Relaxed structures from a DFT study of Ca on Si's site in GeSi (F-43m); ordered model, neutral, Ca relaxed off the site

They can include metastable forms, forms that only their symmetry keeps from distorting, and reference structures, such as a clean host or a free molecule. Many lattices were held, and may come from another functional.

A supercell with the defect (1 Ca, 108 Ge and 107 Si atoms), relaxed in r2SCAN:
216
Lattice="0 16.6599 0 -16.6599 0 0 0 0 16.6599" pbc="T T T"
Ge -8.327 2.773 -0.001
Ge -16.638 5.544 0.006
Ge -2.767 8.328 -0.001
Ge -16.657 11.119 0.001
Ge -11.11 11.117 0
Ge -5.542 11.105 -0.001
Ge -13.89 13.915 0.007
Ge -8.322 13.871 -0.002
Ge -2.773 13.886 0.01
Ge -11.097 16.623 0.025
Ge -16.592 0.093 0.076
Si -1.354 15.293 1.337
Si -9.714 1.382 1.385
Si -4.174 1.382 1.392
Ca -15.303 2.269 1.419
Si -12.417 4.192 1.377
Si -6.943 4.165 1.388
Si -1.462 4.199 1.376
Si -15.269 6.954 1.386
Si -9.683 6.975 1.394
Si -4.199 6.973 1.376
Si -12.495 9.726 1.392
Si -6.941 9.736 1.386
Si -1.386 9.725 1.384
Si -15.272 12.511 1.389
Si -9.723 12.499 1.394
Si -4.162 12.494 1.383
Si -12.534 15.3 1.438
Si -6.942 15.265 1.388
Ge -13.959 0.094 2.709
Ge -2.789 16.623 2.745
Ge -11.108 2.741 2.795
Ge -5.561 2.772 2.776
Ge -13.889 5.544 2.756
Ge -8.327 5.554 2.779
Ge -2.826 5.602 2.79
Ge -11.108 8.331 2.774
Ge -5.568 8.349 2.783
Ge 0.001 8.34 2.776
Ge -13.884 11.119 2.774
Ge -8.337 11.108 2.776
Ge -2.771 11.114 2.776
Ge -16.653 13.913 2.771
Ge -11.115 13.893 2.769
Ge -5.557 13.872 2.774
Ge -8.331 16.652 2.777
Ge -0.485 3.146 3.262
Si -15.219 15.293 4.131
Si -12.5 1.314 4.161
Si -6.946 1.381 4.167
Si -15.258 4.199 4.239
Si -9.72 4.157 4.159
Si -4.176 4.155 4.171
Si -12.491 6.927 4.164
Si -6.943 6.942 4.167
Si -1.388 6.955 4.165
Si -15.267 9.725 4.163
Si -9.722 9.717 4.168
Si -4.163 9.726 4.163
Si -12.494 12.502 4.167
Si -6.946 12.489 4.167
Si -1.376 12.508 4.153
Si -9.723 15.267 4.169
Si -4.172 15.259 4.165
Si -1.485 1.291 4.263
Ge -13.882 8.328 5.544
Ge 0.001 11.114 5.548
Ge -11.086 0.004 5.574
Ge -13.859 2.738 5.559
Ge -8.33 2.773 5.554
Ge -2.837 2.763 5.614
Ge -11.104 5.542 5.553
Ge -5.556 5.555 5.556
Ge -0.013 5.602 5.603
Ge -8.331 8.329 5.553
Ge -2.779 8.339 5.556
Ge -11.108 11.109 5.551
Ge -5.553 11.107 5.554
Ge -13.893 13.886 5.55
Ge -8.333 13.879 5.552
Ge -2.773 13.878 5.55
Ge -16.628 16.623 5.566
Ge -5.561 16.649 5.554
Si -12.497 4.159 6.943
Si -6.945 4.162 6.942
Si -9.719 6.939 6.939
Si -4.163 6.94 6.94
Si -12.491 9.714 6.936
Si -6.941 9.716 6.942
Si -1.386 9.726 6.94
Si -15.266 12.494 6.939
Si -9.719 12.491 6.942
Si -4.164 12.494 6.941
Si -12.492 15.266 6.937
Si -6.947 15.262 6.944
Si -1.388 15.259 6.949
Si -15.274 1.382 6.951
Si -9.706 1.384 6.956
Si -4.208 1.365 6.984
Si -1.394 4.155 6.953
Si -15.259 6.973 6.976
Ge -11.104 2.773 8.332
Ge -5.568 2.78 8.345
Ge 0.001 2.772 8.338
Ge -13.878 5.554 8.336
Ge -8.331 5.553 8.328
Ge -2.78 5.555 8.333
Ge -11.104 8.329 8.327
Ge -5.553 8.329 8.33
Ge -0.006 8.349 8.345
Ge -13.882 11.105 8.319
Ge -8.329 11.105 8.329
Ge -2.777 11.107 8.33
Ge -16.657 13.872 8.334
Ge -11.107 13.88 8.327
Ge -5.553 13.88 8.33
Ge -2.777 16.649 8.338
Ge -13.878 16.651 8.331
Ge -8.324 16.656 8.336
Si -12.493 1.383 9.718
Si -6.94 1.381 9.717
Si -1.39 1.381 9.723
Si -15.271 4.165 9.721
Si -9.717 4.163 9.717
Si -4.165 4.162 9.722
Si -12.491 6.944 9.72
Si -6.941 6.939 9.718
Si -1.39 6.942 9.72
Si -15.269 9.736 9.718
Si -9.717 9.716 9.718
Si -4.165 9.716 9.718
Si -12.493 12.487 9.711
Si -6.942 12.492 9.719
Si -1.39 12.489 9.723
Si -15.271 15.265 9.719
Si -9.718 15.264 9.716
Si -4.167 15.262 9.724
Ge -13.882 2.773 11.104
Ge -8.31 2.778 11.087
Ge -2.777 2.773 11.107
Ge -11.103 5.554 11.106
Ge -5.551 5.553 11.108
Ge -0.002 5.554 11.104
Ge -8.329 8.328 11.106
Ge -2.777 8.329 11.108
Ge -13.877 8.352 11.09
Ge -11.104 11.107 11.105
Ge -5.553 11.105 11.106
Ge 0.001 11.108 11.114
Ge -13.881 13.871 11.099
Ge -8.329 13.881 11.106
Ge -2.775 13.879 11.109
Ge -11.104 16.652 11.101
Ge -5.558 16.656 11.101
Ge 0 16.652 11.108
Si -15.268 1.381 12.491
Si -9.675 1.372 12.452
Si -4.179 1.384 12.483
Si -12.489 4.156 12.49
Si -6.94 4.163 12.494
Si -1.382 4.157 12.497
Si -9.719 6.942 12.496
Si -4.162 6.939 12.496
Si -15.277 6.975 12.46
Si -12.496 9.728 12.497
Si -6.941 9.716 12.494
Si -1.391 9.717 12.499
Si -15.276 12.499 12.5
Si -9.718 12.494 12.495
Si -4.165 12.491 12.496
Si -12.497 15.259 12.487
Si -6.939 15.264 12.495
Si -1.392 15.267 12.5
Ge -11.049 2.758 13.826
Ge -13.872 5.604 13.834
Ge -2.797 0.004 13.863
Ge -0.018 2.741 13.885
Ge -5.555 2.773 13.881
Ge -2.776 5.542 13.881
Ge -8.329 5.554 13.88
Ge -16.657 8.331 13.885
Ge -11.103 8.34 13.88
Ge -5.55 8.329 13.881
Ge -13.882 11.117 13.887
Ge -8.328 11.107 13.881
Ge -2.774 11.109 13.885
Ge -16.652 13.893 13.892
Ge -11.107 13.88 13.884
Ge -5.551 13.88 13.884
Ge -13.908 16.623 13.874
Ge -8.324 16.652 13.881
Si -12.395 1.296 15.172
Si -15.26 4.192 15.194
Si -1.384 1.314 15.277
Si -6.941 1.383 15.27
Si -9.713 4.156 15.266
Si -4.166 4.159 15.274
Si -6.943 6.944 15.268
Si -1.387 6.927 15.268
Si -12.493 6.953 15.27
Si -15.275 9.726 15.272
Si -9.72 9.728 15.273
Si -4.159 9.714 15.268
Si -12.507 12.512 15.284
Si -6.934 12.487 15.27
Si -1.39 12.502 15.271
Si -15.321 15.299 15.311
Si -9.71 15.259 15.274
Si -4.16 15.266 15.269
Ge -13.451 3.081 16.228
Ge -2.782 2.737 16.636
Ge -11.057 5.604 16.649
Ge -5.558 5.554 16.656
Ge -13.879 8.342 16.656
Ge -8.313 8.352 16.654
Ge -5.554 16.651 16.655

A supercell with the defect (1 Ca, 32 Ge and 31 Si atoms), relaxed in HSE06 with r2SCAN's correction to the forces for the k-mesh:
64
Lattice="0 11.0927 0 -11.0927 0 0 0 0 11.0927" pbc="T T T"
Ge -0.006 5.544 0.025
Ge -5.489 5.619 0.037
Ge -8.334 8.345 0.015
Ge -2.739 8.36 0.005
Ge -5.547 11.038 0.045
Ge -11.04 0.114 0.079
Ca -9.365 2.238 1.047
Si -4.173 1.372 1.401
Si -1.44 4.142 1.389
Si -6.849 4.216 1.449
Si -9.717 6.945 1.398
Si -4.127 7.012 1.406
Si -1.345 9.747 1.359
Si -6.986 9.722 1.455
Ge -8.397 0.114 2.722
Ge -5.549 2.737 2.819
Ge -8.344 5.544 2.78
Ge -2.8 5.578 2.792
Ge -5.577 8.314 2.794
Ge -0.002 8.346 2.776
Ge -2.809 11.039 2.766
Ge -0.324 2.928 3.098
Si -9.678 9.747 4.119
Si -6.936 1.309 4.177
Si -1.467 1.273 4.241
Si -9.707 4.142 4.215
Si -4.169 4.155 4.164
Si -6.95 6.913 4.181
Si -1.382 6.936 4.156
Si -4.186 9.673 4.182
Ge -8.324 8.36 5.513
Ge -8.304 2.731 5.561
Ge -2.798 2.794 5.572
Ge -5.564 5.525 5.567
Ge -0.017 5.578 5.574
Ge -2.784 8.296 5.559
Ge -11.085 11.039 5.583
Ge -5.533 11.08 5.573
Si -9.72 1.372 6.948
Si -4.154 1.36 6.929
Si -1.389 4.155 6.944
Si -9.724 7.012 6.902
Si -6.938 9.692 6.942
Si -6.963 4.145 6.961
Si -4.176 6.914 6.95
Si -1.408 9.673 6.96
Ge -5.555 2.743 8.329
Ge -0.044 2.737 8.324
Ge -2.793 5.524 8.339
Ge -8.355 5.619 8.264
Ge -5.564 8.303 8.338
Ge -8.364 11.038 8.321
Ge -2.798 11.08 8.308
Ge -0.02 8.314 8.351
Si -9.767 4.216 9.624
Si -6.935 1.263 9.709
Si -1.402 1.309 9.711
Si -4.187 4.145 9.737
Si -6.96 6.926 9.734
Si -1.407 6.913 9.724
Si -4.168 9.692 9.712
Si -9.773 9.722 9.761
Ge -7.546 3.483 10.32
Ge -2.786 2.731 11.078

A supercell with the defect (1 Ca, 32 Ge and 31 Si atoms), relaxed in HSE06 with r2SCAN's correction to the forces for the k-mesh:
64
Lattice="0 11.0927 0 -11.0927 0 0 0 0 11.0927" pbc="T T T"
Ge -11.075 5.546 0.016
Ge -8.321 8.351 0.001
Ge -5.529 11.039 0.031
Ge -11.003 0.113 0.088
Si -1.338 9.737 1.334
Si -4.161 1.373 1.387
Ca -9.707 2.308 1.387
Si -6.861 4.188 1.403
Si -1.46 4.188 1.372
Si -9.707 6.957 1.387
Si -4.161 7.004 1.387
Si -6.983 9.737 1.441
Ge -8.408 0.113 2.684
Ge -2.789 11.039 2.741
Ge -5.549 2.727 2.797
Ge -8.336 5.546 2.755
Ge -2.815 5.599 2.773
Ge -5.578 8.333 2.773
Ge -11.09 8.351 2.771
Ge -0.509 3.168 3.282
Si -4.158 4.144 4.148
Si -1.375 6.939 4.148
Si -9.653 9.737 4.111
Si -6.944 1.301 4.15
Si -1.453 1.264 4.226
Si -9.692 4.188 4.234
Si -6.932 6.91 4.162
Si -4.173 9.685 4.168
Ge -8.294 2.727 5.543
Ge -5.545 5.523 5.546
Ge -8.318 8.333 5.513
Ge -2.772 8.306 5.545
Ge -2.789 2.761 5.563
Ge 0 5.599 5.588
Ge -11.06 11.039 5.562
Ge -5.533 11.089 5.558
Si -9.707 1.373 6.934
Si -4.161 1.364 6.934
Si -6.946 4.144 6.936
Si -1.375 4.144 6.931
Si -4.161 6.914 6.934
Si -9.707 7.004 6.934
Si -6.926 9.685 6.921
Si -1.395 9.685 6.946
Ge -0.024 2.727 8.322
Ge -5.529 2.761 8.302
Ge -2.773 5.523 8.318
Ge -8.318 5.599 8.277
Ge -5.546 8.306 8.32
Ge -8.351 11.039 8.302
Ge -2.785 11.089 8.306
Ge 0 8.333 8.351
Si -6.868 1.264 9.642
Si -9.722 4.188 9.634
Si -1.377 1.301 9.717
Si -4.163 4.144 9.719
Si -6.946 6.939 9.719
Si -1.389 6.91 9.705
Si -4.148 9.685 9.699
Si -9.761 9.737 9.756
Ge -7.81 3.168 10.583
Ge -2.769 2.727 11.067
Ge -5.503 5.599 11.091
Ge -2.74 8.333 11.091

A supercell with the defect (1 Ca, 32 Ge and 31 Si atoms), relaxed in PBEsol with r2SCAN's correction to the forces for the k-mesh:
64
Lattice="0 11.1205 0 -11.1205 0 0 0 0 11.1205" pbc="T T T"
Ge -11.1 5.548 0.019
Ge -5.513 5.62 0.006
Ge -8.343 8.372 0.002
Ge -5.539 11.044 0.041
Ge -10.98 0.172 0.139
Si -1.317 9.772 1.323
Si -4.171 1.371 1.391
Ca -9.731 2.451 1.391
Si -6.872 4.188 1.406
Si -1.469 4.188 1.375
Si -9.731 6.971 1.391
Si -4.171 7.045 1.391
Si -7.025 9.772 1.458
Ge -8.479 0.172 2.64
Ge -2.8 11.044 2.738
Ge -5.562 2.726 2.81
Ge -8.359 5.548 2.76
Ge -2.826 5.62 2.773
Ge -11.117 8.372 2.777
Ge -5.61 8.36 2.788
Ge -0.559 3.193 3.339
Si -6.974 1.293 4.148
Si -9.663 9.772 4.097
Si -1.448 1.227 4.228
Si -9.715 4.188 4.249
Si -4.161 4.151 4.152
Si -6.948 6.91 4.174
Si -1.376 6.951 4.156
Si -4.188 9.704 4.183
Ge -8.332 8.36 5.51
Ge -5.548 0 5.571
Ge -8.309 2.726 5.557
Ge -2.781 2.764 5.562
Ge -5.557 5.521 5.563
Ge -11.113 5.62 5.606
Ge -2.779 8.319 5.559
Ge -11.079 11.044 5.58
Si -1.372 4.151 6.942
Si -6.939 9.704 6.934
Si -9.731 1.371 6.951
Si -4.171 1.374 6.951
Si -6.97 4.151 6.96
Si -4.171 6.923 6.951
Si -9.731 7.045 6.951
Si -1.403 9.704 6.968
Ge -2.791 0 8.328
Ge -0.03 2.726 8.342
Ge -5.558 2.764 8.338
Ge -2.782 5.521 8.337
Ge -8.346 5.62 8.293
Ge -5.56 8.319 8.341
Ge -8.381 11.044 8.319
Ge -0.008 8.36 8.39
Si -6.893 1.227 9.674
Si -9.747 4.188 9.653
Si -1.394 6.91 9.728
Si -6.966 6.951 9.746
Si -4.154 9.704 9.719
Si -1.368 1.293 9.754
Si -4.18 4.151 9.75
Si -9.799 9.772 9.805
Ge -7.78 3.193 10.56
Ge -2.777 2.726 11.089
Ge -2.729 8.36 11.112
